Relaxed structures from a DFT study of InGaZnO4 (R3m) with Al on 11.1% of the Ga sites (1.4×10²¹ cm⁻³); crystal with Ga and Zn in separate layers, periodic array of neutral dopants, at the undoped r2SCAN lattice

They can include metastable forms, forms that only their symmetry keeps from distorting, and reference structures, such as a clean host or a free molecule. Many lattices were held, and may come from another functional.

A doped cell (1 Al, 8 Ga, 9 In, 36 O and 9 Zn atoms), relaxed in r2SCAN on the undoped crystal's lattice:
63
Lattice="-4.966 8.6013 0 9.932 0 0 4.966 -0.9557 -8.5883" pbc="T T T"
O 4.967 0.944 -8.031
O 11.586 0.943 -8.031
O 8.277 0.955 -8.039
O 3.311 3.823 -8.036
O 6.63 3.827 -8.031
O 9.923 3.828 -8.031
O 1.648 6.696 -8.031
O 4.973 6.697 -8.031
O 8.277 6.69 -7.969
Ga 4.961 0.939 -6.064
Ga 11.592 0.939 -6.064
Ga 8.277 0.957 -6.065
O 3.311 1.909 -6.081
O 6.619 1.913 -6.084
O 9.934 1.913 -6.084
Ga 3.31 3.823 -6.063
Ga 6.633 3.836 -6.062
Ga 9.92 3.836 -6.063
O 1.653 4.78 -6.081
O 4.968 4.78 -6.081
O 8.277 4.849 -6.068
Ga 1.638 6.695 -6.064
Ga 4.983 6.694 -6.065
Al 8.276 6.69 -6.053
O -0.062 7.61 -6.069
O 3.311 7.645 -6.079
O 6.682 7.611 -6.069
O -1.655 6.689 -4.152
O 1.652 0.953 -4.112
O 4.97 0.953 -4.112
O 8.277 0.959 -4.109
O -0.004 3.822 -4.111
O 3.311 3.823 -4.108
O 6.626 3.822 -4.112
O 1.652 6.692 -4.114
O 4.969 6.692 -4.115
In -0.006 7.641 -3.051
In 6.628 7.641 -3.052
In 3.311 1.91 -3.039
In 6.623 1.91 -3.036
In 9.931 1.91 -3.036
In 1.655 4.779 -3.039
In 4.967 4.779 -3.039
In 8.277 4.786 -3.05
In 3.311 7.647 -3.048
O 3.31 -0.005 -1.984
O 6.622 -0.006 -1.981
O 9.931 -0.006 -1.981
O 1.655 2.867 -1.98
O 4.967 2.868 -1.98
O 8.277 2.871 -1.979
O -0.002 5.736 -1.982
O 3.311 5.74 -1.98
O 6.624 5.737 -1.982
Zn 3.311 -0.001 -0.009
Zn 1.654 2.868 -0.005
Zn 4.967 2.868 -0.006
Zn 8.276 2.864 -0.007
Zn 0.002 5.737 -0.008
Zn 6.619 5.736 -0.008
Zn 3.31 5.756 -0.007
Zn 1.675 8.588 -0.01
Zn 4.947 8.589 -0.01
